Orthorhombic MgCo2O3 from first principles

This crystal was modelled from MgZn2O3 (Imm2; itself made from ZnO by substitution) by replacing Zn by Co.

We optimised the atoms and lattice with plane-wave PBE in VASP, keeping the symmetry. We then ran rSCAN (Quantum ESPRESSO) on the result. For comparison we relaxed it with the machine-learned potential SevenNet-0.

Computing times, on virtual CPUs of a shared server
Method | k-points | One run
PBE (VASP) | 11×11×11 | not given
rSCAN (Quantum ESPRESSO) | 11×11×11 | 22 min on 16 CPUs
SevenNet-0 | n/a | under 1 s on 1 CPU
One run is the wall time to compute the 6-atom cell from scratch, at fixed geometry with those k-points, plus any analysis of its bands, orbitals and charges, which differs between methods.

Bulk MgCo2O3 was computed with parallel spins. At its relaxed geometry under PBE, the lower of two antiparallel starts ends about 100 meV per magnetic atom lower, so the moment, gap and stability given are not the ground state's.

The crystal is orthorhombic (Imm2). Its primitive cell in JSON:
{"lattice_angstrom": [[0.0, -3.2501, 0.0001], [0.0, -0.0001, -4.5232], [4.8555, -1.625, 2.2616]], "species": ["O", "O", "O", "Mg", "Co", "Co"], "fractional": [[0.1667, 0.5819, 0.6666], [0.5, 0.2516, 0.0], [0.8333, 0.9153, 0.3334], [0.0, 0.0046, 0.0], [0.332, 0.6663, 0.336], [0.668, 0.3304, 0.664]]}

Mg has 4 O at 1.97 to 1.99 Å; Co has 4 O at 1.96 to 1.98 Å.

Property | Method and value
Band gap (eV) | PBE gives 0.04, rSCAN gives 0.49
Formation energy (eV/atom) | PBE gives −1.307
Spin moment per atom (μB) | PBE gives 1.00, rSCAN gives 1.00
Volume per atom (Å³) | PBE gives 11.90, SevenNet-0 gives 12.25
Bulk modulus (GPa) | SevenNet-0 gives 108

The PBE gap is so narrow that the bands may be crossed or inverted.

At 0 K, SevenNet-0 finds no imaginary vibration in a supercell of 24 atoms.